Relaxed structures: MgCd2Zn3Te6

In MgCd2Zn3Te6, one Zn atom in 12 (site 3 of 3) was replaced by Ga or Hg. All runs used one cell of 48 atoms, in which the atoms and the lattice relaxed.

MgCd2Zn3Te6 (Pm), relaxed in SG4 (VASP):
{"group": "Pm", "cell": {"a": 7.675, "b": 4.416, "c": 10.902, "beta": 90.09}, "sites": [["Cd", "1a", 0.0028, 0, 0.0019], ["Cd", "1b", 0.4948, 0.5, 0.0106], ["Mg", "1a", 0.6666, 0, 0.6609], ["Te", "1a", 0.0021, 0, 0.2586], ["Te", "1a", 0.3225, 0, 0.5807], ["Te", "1a", 0.6643, 0, 0.9139], ["Te", "1b", 0.1676, 0.5, 0.9001], ["Te", "1b", 0.4993, 0.5, 0.2673], ["Te", "1b", 0.8452, 0.5, 0.5749], ["Zn", "1a", 0.3309, 0, 0.3394], ["Zn", "1b", 0.1671, 0.5, 0.6585], ["Zn", "1b", 0.8368, 0.5, 0.3334]]}

Ga substituting for Zn (site 3 of 3) in MgCd2Zn3Te6 (Pm), 1 in 12, spin-polarized, relaxed in r2SCAN (our DFT code):
48
Lattice="7.7822 8.9493 -0.0043 7.7822 -8.9493 -0.0043 -7.7761 0 -10.9764" pbc="T T T"
Te 2.604 0.007 -10.05
Te 2.604 4.468 -10.05
Te 2.62 -4.474 -10.025
Te -5.163 -0.001 -10.021
Te -1.309 -2.252 -9.886
Te 6.474 -2.223 -9.891
Te -1.302 2.237 -9.899
Te 6.501 2.237 -9.879
Mg 2.587 0 -7.274
Mg 10.388 -0.007 -7.254
Mg 2.587 4.474 -7.274
Mg 2.606 -4.467 -7.25
Zn -1.294 -2.243 -7.229
Zn 6.488 -2.231 -7.233
Zn -1.284 2.237 -7.236
Zn 6.469 2.237 -7.221
Te 5.278 -4.474 -6.39
Te -2.504 0 -6.385
Te 5.254 -0.002 -6.389
Te 5.254 4.477 -6.389
Te 1.214 -2.237 -6.336
Te 8.996 -2.237 -6.341
Te 1.219 2.237 -6.335
Te 8.991 2.237 -6.342
Zn 5.272 -4.453 -3.737
Zn 9.063 -2.266 -3.683
Zn 1.281 -2.209 -3.678
Zn -2.511 -0.022 -3.732
Zn 5.15 -0.024 -3.738
Zn 1.284 2.237 -3.674
Zn 5.15 4.499 -3.738
Ga 9.066 2.237 -3.583
Te 4.051 -6.712 -2.912
Te 3.886 -2.265 -2.934
Te 3.896 2.237 -2.934
Te 3.886 6.739 -2.934
Te 7.804 -4.481 -2.844
Te 7.686 -0.104 -2.84
Te 0.022 0.007 -2.84
Te 7.686 4.579 -2.84
Cd 3.92 -2.24 -0.106
Cd 11.702 -2.235 -0.111
Cd 3.921 2.237 -0.107
Cd 11.736 2.237 -0.093
Cd 7.771 -4.475 -0.015
Cd 7.745 -0.014 -0.011
Cd 15.553 0 -0.02
Cd 7.745 4.489 -0.011

Ga substituting for Zn (site 3 of 3) in MgCd2Zn3Te6 (Pm), 1 in 12, spin-polarized, relaxed in PBEsol (our DFT code):
48
Lattice="7.721 8.8687 -0.0016 7.721 -8.8687 -0.0016 -7.7187 0 -10.8947" pbc="T T T"
Te 2.594 -4.432 -9.967
Te -5.127 -0.002 -9.966
Te 2.585 0.003 -9.982
Te 2.585 4.431 -9.982
Te -1.302 -2.226 -9.813
Te 6.419 -2.208 -9.815
Te -1.299 2.217 -9.823
Te 6.446 2.217 -9.813
Mg 2.587 -4.422 -7.202
Zn -1.29 -2.221 -7.176
Zn 6.431 -2.214 -7.178
Mg 2.565 0 -7.214
Mg 10.307 -0.012 -7.204
Zn -1.278 2.217 -7.181
Zn 6.404 2.217 -7.179
Mg 2.565 4.435 -7.214
Te 5.24 -4.436 -6.333
Te 1.189 -2.219 -6.275
Te 8.91 -2.216 -6.276
Te -2.481 0.002 -6.332
Te 5.22 -0.002 -6.335
Te 1.195 2.217 -6.271
Te 8.9 2.217 -6.306
Te 5.22 4.436 -6.335
Zn 5.222 -4.412 -3.699
Zn -2.499 -0.023 -3.697
Zn 5.116 -0.013 -3.702
Zn 5.116 4.448 -3.702
Zn 1.275 -2.195 -3.637
Zn 8.996 -2.24 -3.638
Zn 1.268 2.217 -3.629
Ga 8.997 2.217 -3.576
Te 3.996 -6.652 -2.884
Te 3.861 -2.238 -2.912
Te 3.862 2.217 -2.909
Te 3.861 6.672 -2.912
Te 7.734 -4.436 -2.813
Te 7.635 -0.086 -2.806
Te 0.013 0.002 -2.812
Te 7.635 4.52 -2.806
Cd 3.897 -2.218 -0.112
Cd 11.618 -2.217 -0.113
Cd 3.893 2.217 -0.11
Cd 11.644 2.217 -0.086
Cd 7.706 -4.43 -0.014
Cd 7.689 -0.008 -0.002
Cd 15.427 -0.004 -0.016
Cd 7.689 4.443 -0.002

Ga substituting for Zn (site 3 of 3) in MgCd2Zn3Te6 (Pm), 1 in 12, spin-polarized, relaxed in HSE06 (VASP):
48
Lattice="7.7956 8.9704 -0.0005 7.7956 -8.9704 -0.0005 -7.7949 0 -10.9956" pbc="T T T"
Te 2.604 0.006 -10.054
Te 2.604 4.479 -10.054
Te 2.62 -4.484 -10.035
Te -5.176 -0.002 -10.035
Te -1.314 -2.256 -9.915
Te 6.482 -2.229 -9.915
Te -1.307 2.243 -9.929
Te 6.509 2.243 -9.907
Mg 2.604 -4.477 -7.262
Mg 2.587 0 -7.28
Mg 10.4 -0.008 -7.262
Zn -1.294 2.243 -7.255
Mg 2.587 4.485 -7.28
Zn -1.303 -2.248 -7.247
Zn 6.492 -2.237 -7.248
Zn 6.477 2.243 -7.24
Te 5.273 -4.485 -6.399
Te 1.218 -2.243 -6.353
Te 9.014 -2.243 -6.353
Te -2.523 0 -6.399
Te 5.252 -0.001 -6.399
Te 1.222 2.243 -6.352
Te 9.01 2.243 -6.36
Te 5.252 4.486 -6.399
Zn 5.273 -4.464 -3.735
Zn 9.079 -2.271 -3.685
Zn 1.283 -2.215 -3.684
Zn -2.523 -0.021 -3.734
Zn 5.159 -0.024 -3.735
Zn 1.286 2.243 -3.68
Zn 5.159 4.509 -3.735
Ga 9.084 2.243 -3.593
Te 4.046 -6.728 -2.901
Te 3.89 -2.269 -2.924
Te 3.901 2.243 -2.925
Te 3.89 6.754 -2.924
Te 7.815 -4.492 -2.841
Te 7.707 -0.099 -2.839
Te 0.019 0.007 -2.841
Te 7.707 4.584 -2.839
Cd 3.924 -2.246 -0.093
Cd 11.72 -2.239 -0.093
Cd 3.924 2.243 -0.094
Cd 11.75 2.243 -0.073
Cd 7.79 -4.484 -0.009
Cd -0.006 -0.001 -0.009
Cd 7.766 -0.014 -0.005
Cd 7.766 4.499 -0.005

Hg substituting for Zn (site 3 of 3) in MgCd2Zn3Te6 (Pm), 1 in 12, relaxed in r2SCAN (our DFT code):
48
Lattice="7.7635 8.9413 -0.0024 7.7635 -8.9413 -0.0024 -7.76 0 -11.0136" pbc="T T T"
Cd -0.039 -0.023 -10.991
Cd -0.039 4.493 -10.991
Te 2.618 -4.457 -10.083
Te -5.145 -0.014 -10.08
Te 2.594 0.003 -10.06
Te 2.594 4.468 -10.06
Te -1.313 -2.262 -9.899
Te 6.451 -2.208 -9.902
Te -1.304 2.235 -9.916
Te 6.469 2.235 -9.928
Mg 2.604 -4.449 -7.308
Mg 2.585 -0.002 -7.282
Zn -1.287 2.235 -7.253
Zn 6.457 2.235 -7.273
Mg 2.585 4.473 -7.282
Mg 2.604 8.92 -7.308
Zn -1.293 -2.247 -7.24
Zn 6.47 -2.223 -7.242
Te 8.982 2.235 -6.495
Te 5.262 -4.468 -6.405
Te -2.502 -0.002 -6.402
Te 5.247 0.006 -6.395
Te 5.247 4.465 -6.395
Te 1.212 -2.238 -6.344
Te 8.976 -2.232 -6.347
Te 1.215 2.235 -6.348
Zn 5.243 -4.459 -3.752
Zn -2.521 -0.012 -3.75
Zn 9.035 -2.256 -3.691
Zn 1.272 -2.214 -3.688
Zn 5.154 -0.021 -3.743
Zn 1.284 2.235 -3.691
Hg 9.032 2.235 -3.654
Zn 5.154 4.491 -3.743
Te 4.037 -6.706 -2.898
Te 7.779 -4.481 -2.852
Te 3.877 -2.263 -2.945
Te 3.891 2.235 -2.938
Te 3.877 6.733 -2.945
Te 7.666 -0.125 -2.8
Te 0.016 0.01 -2.849
Te 7.666 4.595 -2.8
Cd 3.917 -2.254 -0.119
Cd 11.681 -2.217 -0.122
Cd 3.913 2.235 -0.109
Cd 11.684 2.235 -0.085
Cd 7.75 -8.94 -0.02
Cd 7.75 -4.472 -0.02

Hg substituting for Zn (site 3 of 3) in MgCd2Zn3Te6 (Pm), 1 in 12, relaxed in PBEsol (our DFT code):
48
Lattice="7.7035 8.8657 -0.0026 7.7035 -8.8657 -0.0026 -7.6997 0 -10.9183" pbc="T T T"
Cd -0.039 -0.022 -10.896
Cd -0.039 4.455 -10.896
Te 2.599 -4.419 -10.011
Te -5.104 -0.014 -10.008
Te 2.576 0.003 -9.989
Te 2.576 4.43 -9.989
Te -1.304 -2.242 -9.818
Te 6.4 -2.191 -9.82
Te -1.295 2.216 -9.834
Te 6.416 2.216 -9.848
Mg 2.588 -4.408 -7.246
Zn -1.286 -2.228 -7.18
Zn 6.418 -2.205 -7.183
Mg 2.567 -0.002 -7.221
Zn -1.278 2.216 -7.194
Zn 6.4 2.216 -7.216
Mg 2.567 4.435 -7.221
Mg 2.588 8.841 -7.246
Te 8.902 2.216 -6.439
Te 5.231 -4.431 -6.347
Te 1.192 -2.219 -6.278
Te 8.895 -2.214 -6.281
Te -2.472 -0.002 -6.344
Te 5.215 0.006 -6.337
Te 1.196 2.216 -6.282
Te 5.215 4.427 -6.337
Zn 5.203 -4.421 -3.714
Zn -2.5 -0.012 -3.711
Zn 5.116 -0.019 -3.705
Zn 5.116 4.452 -3.705
Zn 1.261 -2.197 -3.643
Zn 8.965 -2.236 -3.646
Zn 1.273 2.216 -3.646
Hg 8.963 2.216 -3.627
Te 4 -6.649 -2.878
Te 3.849 -2.243 -2.923
Te 3.861 2.216 -2.914
Te 3.849 6.676 -2.923
Te 7.717 -4.442 -2.819
Te 7.609 -0.118 -2.772
Te 0.014 0.009 -2.816
Te 7.609 4.551 -2.772
Cd 3.89 -2.234 -0.125
Cd 11.594 -2.199 -0.127
Cd 3.886 2.216 -0.112
Cd 11.595 2.216 -0.093
Cd 7.689 -4.434 -0.016
Cd 15.392 0.001 -0.019

Hg substituting for Zn (site 3 of 3) in MgCd2Zn3Te6 (Pm), 1 in 12, relaxed in SG4 (VASP):
48
Lattice="7.6997 8.8606 -0.0029 7.6997 -8.8606 -0.0029 -7.6956 0 -10.9187" pbc="T T T"
Cd -0.038 -0.023 -10.896
Cd -0.038 4.453 -10.896
Te 2.598 -4.417 -10.006
Te -5.101 -0.014 -10.003
Te 2.578 0.003 -9.982
Te 2.578 4.427 -9.982
Te -1.304 -2.243 -9.814
Te 6.396 -2.188 -9.817
Te -1.294 2.215 -9.83
Te 6.414 2.215 -9.843
Mg 2.588 -4.404 -7.245
Zn -1.286 -2.228 -7.179
Zn 6.414 -2.203 -7.182
Mg 2.568 -0.002 -7.218
Zn -1.281 2.215 -7.192
Zn 6.398 2.215 -7.213
Mg 2.568 4.433 -7.218
Mg 2.588 8.834 -7.245
Te 8.901 2.215 -6.441
Te 5.228 -4.427 -6.348
Te 1.192 -2.217 -6.279
Te 8.892 -2.213 -6.282
Te -2.472 -0.003 -6.346
Te 5.213 0.007 -6.336
Te 1.195 2.215 -6.285
Te 5.213 4.424 -6.336
Zn 5.2 -4.415 -3.717
Zn -2.5 -0.015 -3.714
Zn 5.114 -0.019 -3.705
Zn 5.114 4.45 -3.705
Zn 1.26 -2.195 -3.644
Zn 8.96 -2.235 -3.647
Zn 1.272 2.215 -3.65
Hg 8.96 2.215 -3.629
Te 4.001 -6.645 -2.884
Te 3.846 -2.241 -2.927
Te 3.858 2.215 -2.919
Te 3.846 6.671 -2.927
Te 7.713 -4.44 -2.825
Te 7.605 -0.119 -2.774
Te 0.013 0.01 -2.822
Te 7.605 4.549 -2.774
Cd 3.889 -2.232 -0.128
Cd 11.588 -2.198 -0.131
Cd 3.885 2.215 -0.116
Cd 11.591 2.215 -0.098
Cd 7.684 -8.859 -0.021
Cd 7.684 -4.432 -0.021

Hg substituting for Zn (site 3 of 3) in MgCd2Zn3Te6 (Pm), 1 in 12, relaxed in HSE06 (VASP):
48
Lattice="7.7794 8.964 0.0012 7.7794 -8.964 0.0012 -7.7811 0 -11.0326" pbc="T T T"
Cd -0.034 -0.02 -11.009
Cd -0.034 4.502 -11.009
Te 2.617 -4.47 -10.089
Te -5.163 -0.012 -10.09
Te 2.598 0.001 -10.066
Te 2.598 4.481 -10.066
Te 6.479 2.241 -9.954
Te -1.316 -2.265 -9.93
Te 6.464 -2.217 -9.929
Te -1.308 2.241 -9.946
Mg 2.603 -4.461 -7.315
Zn -1.302 -2.251 -7.26
Zn 6.478 -2.231 -7.259
Mg 2.586 -0.002 -7.289
Zn -1.297 2.241 -7.273
Zn 6.467 2.241 -7.288
Mg 2.586 4.484 -7.289
Mg 2.603 8.943 -7.315
Te 9.003 2.241 -6.499
Te 5.259 -4.48 -6.415
Te 1.217 -2.243 -6.361
Te 8.997 -2.239 -6.36
Te -2.52 -0.002 -6.416
Te 5.248 0.005 -6.406
Te 1.218 2.241 -6.364
Te 5.248 4.477 -6.406
Zn -2.538 -0.012 -3.751
Zn 5.241 -4.47 -3.749
Zn 9.053 -2.261 -3.693
Zn 1.274 -2.221 -3.694
Zn 5.169 -0.018 -3.741
Zn 1.286 2.241 -3.696
Hg 9.057 2.241 -3.667
Zn 5.169 4.5 -3.741
Te 4.027 -6.723 -2.889
Te 7.79 -4.491 -2.85
Te 3.883 -2.263 -2.935
Te 0.01 0.009 -2.852
Te 3.896 2.241 -2.928
Te 3.883 6.745 -2.935
Te 7.694 -0.111 -2.804
Te 7.694 4.593 -2.804
Cd 3.922 -2.256 -0.104
Cd 11.701 -2.226 -0.103
Cd 3.918 2.241 -0.094
Cd 11.703 2.241 -0.066
Cd 7.771 -4.483 -0.015
Cd -0.009 0.001 -0.016
